NaLiTe2 (P63/mmc)

This crystal was built from NaLiS2 (P63/mmc; itself made from NaS by substitution) by replacing S by Te.

PBE: plane-wave DFT (GPAW), gave the structure
HSE06: hybrid DFT (VASP), at the PBE geometry
PET-OMat-S: machine-learned potential, relaxed for itself
mBJ: DFT with a model potential (VASP), at the PBE geometry

Computing times, on virtual CPUs of a shared server
Method | k-points | One run
PBE (GPAW) | 7×7×2 | 58 s on 2 CPUs
mBJ (VASP) | 7×7×2 | not given
HSE06 (VASP) | 4×4×1 | not given
PET-OMat-S | n/a | under 1 s on 1 CPU
One run is the wall time to compute the 8-atom cell from scratch, at fixed geometry with those k-points, plus any analysis of its bands, orbitals and charges, which differs between methods.

A machine-learned potential finds that this structure, once disturbed, distorts and gains at least 20 meV per atom. Spin-orbit coupling is left out of the properties listed below, though the crystal holds Te.

The crystal is hexagonal (P63/mmc). Its primitive cell in extended XYZ format, in Å:
8
Lattice="2.3956 4.1493 0 -4.7912 0 0 0 0 11.9407" pbc="T T T"
Li -2.396 1.383 2.985
Li 0 2.766 8.956
Na 0 0 0
Na 0 0 5.97
Te -2.396 1.383 7.549
Te 0 2.766 1.579
Te 0 2.766 4.391
Te -2.396 1.383 10.362

Na has 6 Te at 3.19 Å; Li has 6 Te at 3.10 Å.

Property | Method and value
Band gap (eV) | PBE gives 0.00, HSE06 gives 0.60, mBJ gives 0.49
Formation energy (eV/atom) | PBE gives −0.666, PET-OMat-S gives −0.685
Volume per atom (Å³) | PBE gives 29.67, PET-OMat-S gives 29.73
Harmonic-mean electron mass (m_e) | mBJ gives 0.278
Harmonic-mean hole mass (m_e) | mBJ gives 0.58
Highest TO phonon at Γ (cm⁻¹) | PBE gives 177, PET-OMat-S gives 180

It has no band gap in PBE.

At 0 K, PET-OMat-S finds it unstable, with imaginary vibration at the zone centre (down to 30i cm⁻¹).